Relaxed structures: MoV

In MoV, every Mo atom was replaced by Co, Ni, Pd or W. Each began in the structure of MoV, and the atoms and the lattice relaxed within its symmetry.

MoV (Pm-3m), relaxed in vdW-DF2 (VASP):
{"group": "Pm-3m", "cell": {"a": 3.129}, "sites": [["Mo", "1a", 0, 0, 0], ["V", "1b", 0.5, 0.5, 0.5]]}

MoV (Pm-3m), relaxed in r2SCAN+rVV10 (our DFT code):
{"group": "Pm-3m", "cell": {"a": 3.05}, "sites": [["Mo", "1a", 0, 0, 0], ["V", "1b", 0.5, 0.5, 0.5]]}

CoV (Pm-3m), spin-polarized, relaxed in vdW-DF2 (VASP):
{"group": "Pm-3m", "cell": {"a": 2.948}, "sites": [["Co", "1a", 0, 0, 0], ["V", "1b", 0.5, 0.5, 0.5]]}

NiV (Pm-3m), spin-polarized, unstable to distortion according to a learned potential, relaxed in vdW-DF2 (VASP):
{"group": "Pm-3m", "cell": {"a": 2.971}, "sites": [["Ni", "1a", 0, 0, 0], ["V", "1b", 0.5, 0.5, 0.5]]}

NiV (Pm-3m), spin-polarized, unstable to distortion according to a learned potential, relaxed in LDA (Quantum ESPRESSO) (doubtful):
{"group": "Pm-3m", "cell": {"a": 2.84}, "sites": [["Ni", "1a", 0, 0, 0], ["V", "1b", 0.5, 0.5, 0.5]]}

NiV (Pm-3m), spin-polarized, unstable to distortion according to a learned potential, relaxed in HSEsol (our DFT code):
{"group": "Pm-3m", "cell": {"a": 2.9}, "sites": [["Ni", "1a", 0, 0, 0], ["V", "1b", 0.5, 0.5, 0.5]]}

PdV (Pm-3m), spin-polarized, unstable to distortion according to a learned potential, relaxed in PBEsol (VASP):
{"group": "Pm-3m", "cell": {"a": 3.071}, "sites": [["Pd", "1a", 0, 0, 0], ["V", "1b", 0.5, 0.5, 0.5]]}

PdV (Pm-3m), spin-polarized, unstable to distortion according to a learned potential, relaxed in vdW-DF2 (VASP):
{"group": "Pm-3m", "cell": {"a": 3.195}, "sites": [["Pd", "1a", 0, 0, 0], ["V", "1b", 0.5, 0.5, 0.5]]}

PdV (Pm-3m), spin-polarized, unstable to distortion according to a learned potential, relaxed in LDA (Quantum ESPRESSO):
{"group": "Pm-3m", "cell": {"a": 3.032}, "sites": [["Pd", "1a", 0, 0, 0], ["V", "1b", 0.5, 0.5, 0.5]]}

PdV (Pm-3m), spin-polarized, unstable to distortion according to a learned potential, relaxed in r2SCAN+rVV10 (our DFT code):
{"group": "Pm-3m", "cell": {"a": 3.094}, "sites": [["Pd", "1a", 0, 0, 0], ["V", "1b", 0.5, 0.5, 0.5]]}

PdV (Pm-3m), spin-polarized, unstable to distortion according to a learned potential, relaxed in HSEsol (our DFT code):
{"group": "Pm-3m", "cell": {"a": 3.101}, "sites": [["Pd", "1a", 0, 0, 0], ["V", "1b", 0.5, 0.5, 0.5]]}

PdV (Pm-3m), spin-polarized, unstable to distortion according to a learned potential, relaxed in HSE06 (our DFT code):
{"group": "Pm-3m", "cell": {"a": 3.138}, "sites": [["Pd", "1a", 0, 0, 0], ["V", "1b", 0.5, 0.5, 0.5]]}

WV (Pm-3m), relaxed in vdW-DF2 (VASP):
{"group": "Pm-3m", "cell": {"a": 3.137}, "sites": [["V", "1b", 0.5, 0.5, 0.5], ["W", "1a", 0, 0, 0]]}

WV (Pm-3m), relaxed in r2SCAN+rVV10 (our DFT code):
{"group": "Pm-3m", "cell": {"a": 3.059}, "sites": [["V", "1b", 0.5, 0.5, 0.5], ["W", "1a", 0, 0, 0]]}

WV (Pm-3m), relaxed in HSEsol (our DFT code):
{"group": "Pm-3m", "cell": {"a": 3.035}, "sites": [["V", "1b", 0.5, 0.5, 0.5], ["W", "1a", 0, 0, 0]]}

NiV (Pm-3m), held on the lattice of MoV, spin-polarized, relaxed in r2SCAN (our DFT code):
{"group": "Pm-3m", "cell": {"a": 3.057}, "sites": [["Ni", "1a", 0, 0, 0], ["V", "1b", 0.5, 0.5, 0.5]]}

NiV (Pm-3m), held on the lattice of MoV, spin-polarized, relaxed in PBEsol (VASP):
{"group": "Pm-3m", "cell": {"a": 3.038}, "sites": [["Ni", "1a", 0, 0, 0], ["V", "1b", 0.5, 0.5, 0.5]]}

NiV (Pm-3m), held on the lattice of MoV, spin-polarized, relaxed in vdW-DF2 (VASP):
{"group": "Pm-3m", "cell": {"a": 3.129}, "sites": [["Ni", "1a", 0, 0, 0], ["V", "1b", 0.5, 0.5, 0.5]]}

NiV (Pm-3m), held on the lattice of MoV, spin-polarized, relaxed in LDA (Quantum ESPRESSO) (doubtful):
{"group": "Pm-3m", "cell": {"a": 3.012}, "sites": [["Ni", "1a", 0, 0, 0], ["V", "1b", 0.5, 0.5, 0.5]]}

NiV (Pm-3m), held on the lattice of MoV, spin-polarized, relaxed in r2SCAN+rVV10 (our DFT code):
{"group": "Pm-3m", "cell": {"a": 3.05}, "sites": [["Ni", "1a", 0, 0, 0], ["V", "1b", 0.5, 0.5, 0.5]]}

NiV (Pm-3m), held on the lattice of MoV, spin-polarized, relaxed in HSEsol (our DFT code):
{"group": "Pm-3m", "cell": {"a": 3.02}, "sites": [["Ni", "1a", 0, 0, 0], ["V", "1b", 0.5, 0.5, 0.5]]}

NiV (Pm-3m), held on the lattice of MoV, spin-polarized, relaxed in HSE06 (our DFT code):
{"group": "Pm-3m", "cell": {"a": 3.041}, "sites": [["Ni", "1a", 0, 0, 0], ["V", "1b", 0.5, 0.5, 0.5]]}
